NbTi2Te5Se (Cm)

This crystal was derived from NbTi2Te6 (C2/m) by replacing 16.7% of the Te by Se in an ordered pattern.

The geometry is from r2SCAN+rVV10 (our DFT code, 500 eV cutoff) under symmetry constraints. Single-point runs followed with the hybrid HSE06 (our DFT code). Values from rVV10 (our DFT code) follow a separate relaxation.

Computing times, on virtual CPUs of a shared AMD EPYC server
Method | k-points | One run
r2SCAN+rVV10 (our DFT code) | 9×4×9 | 2.2 min on 2 CPUs
r2SCAN+rVV10 (VASP) | 9×4×9 | not given
rVV10 (our DFT code) | 9×4×9 | 2.6 min on 1 CPU
r2SCAN+SOC (our DFT code) | 9×4×9 | 2.4 min on 6 CPUs
HSE06 (our DFT code) | 9×4×9 | 88 s on 16 CPUs
One run is the wall time to compute the 9-atom cell from scratch, at fixed geometry with those k-points, plus any analysis of its bands, orbitals and charges, which differs between methods.

HSE06 tends to make a metal's bands too wide and its moments too large, so a GGA is often nearer to measurement. The density of states is a broadened average over interpolated bands, and can be 20% or more from the value at the Fermi level itself.

Property | r2SCAN+rVV10 | HSE06 | rVV10
Formation energy (eV/atom) | −0.789 | n/a | −0.604
Volume per atom (Å³) | 27.23 | n/a | 27.86
Density of states within 0.4 eV of E_F (states/eV per atom) | 0.52 | 0.41 | 0.61

It has no band gap in r2SCAN+rVV10, and the states at the Fermi level are mainly Ti d and Nb d. It has none in HSE06 either.

The crystal is monoclinic (Cm). Its primitive cell in fractional coordinates:
a, b, c = 3.691, 8.149, 8.892 Å; α, β, γ = 110.03°, 101.98°, 90°
Ti 0.3349 0.6651 0.6697
Ti 0.6648 0.3203 0.3296
Nb 0.0038 0.0025 0.0076
Se 0.1627 0.1038 0.3253
Te 0.8318 0.915 0.6636
Te 0.1668 0.5792 0.3335
Te 0.8335 0.4126 0.667
Te 0.5038 0.7453 0.0077
Te 0.498 0.2562 0.9961